Zr2Rh4AlBi (R-3m)

This crystal was built from Zr2Rh4AlSb (R-3m; itself made from ScRh2Al by substitution) by replacing Sb by Bi.

The geometry is from r2SCAN (our DFT code, 500 eV cutoff) under symmetry constraints. Values from the machine-learned potential PET-OMAD-S and rVV10 (our DFT code) follow a separate relaxation.

Computing times, on virtual CPUs of a shared Intel Xeon (Granite Rapids) server
Method | k-points | One run
r2SCAN (our DFT code) | 9×9×9 | 3.5 min on 1 CPU
r2SCAN (VASP) | 9×9×9 | not given
rVV10 (our DFT code) | 9×9×9 | 54 s on 1 CPU
TPSS (VASP) | 9×9×9 | not given
HSE06 (our DFT code) | 5×5×5 | 67 s on 8 CPUs
PET-OMAD-S | n/a | under 1 s on 1 CPU
One run is the wall time to compute the 8-atom cell from scratch, at fixed geometry with those k-points, plus any analysis of its bands, orbitals and charges, which differs between methods.

The density of states is a broadened average over interpolated bands, and can be 20% or more from the value at the Fermi level itself.

The crystal is trigonal (R-3m). Its primitive cell in extended XYZ format, in Å:
8
Lattice="2.2422 -3.8836 0 4.4844 0 0 -2.2422 1.2945 7.8509" pbc="T T T"
Al 0 0 0
Zr 0 0 5.986
Zr 4.484 -2.589 1.865
Rh 2.242 -1.295 7.055
Rh 2.242 -1.295 0.796
Rh 0 0 2.517
Rh 4.484 -2.589 5.334
Bi 2.242 -1.295 3.925

At 0 K, PET-OMAD-S finds no imaginary vibration in a supercell of 32 atoms.

Method | Formation energy (eV/atom) | Volume per atom (Å³) | Bulk modulus (GPa) | Density of states at E_F (states/eV per atom)
r2SCAN | −0.804 | 17.09 | n/a | 0.37
PET-OMAD-S | −0.758 | 16.72 | 148 | n/a
rVV10 | −0.709 | 17.80 | n/a | 0.45

It has no band gap in r2SCAN.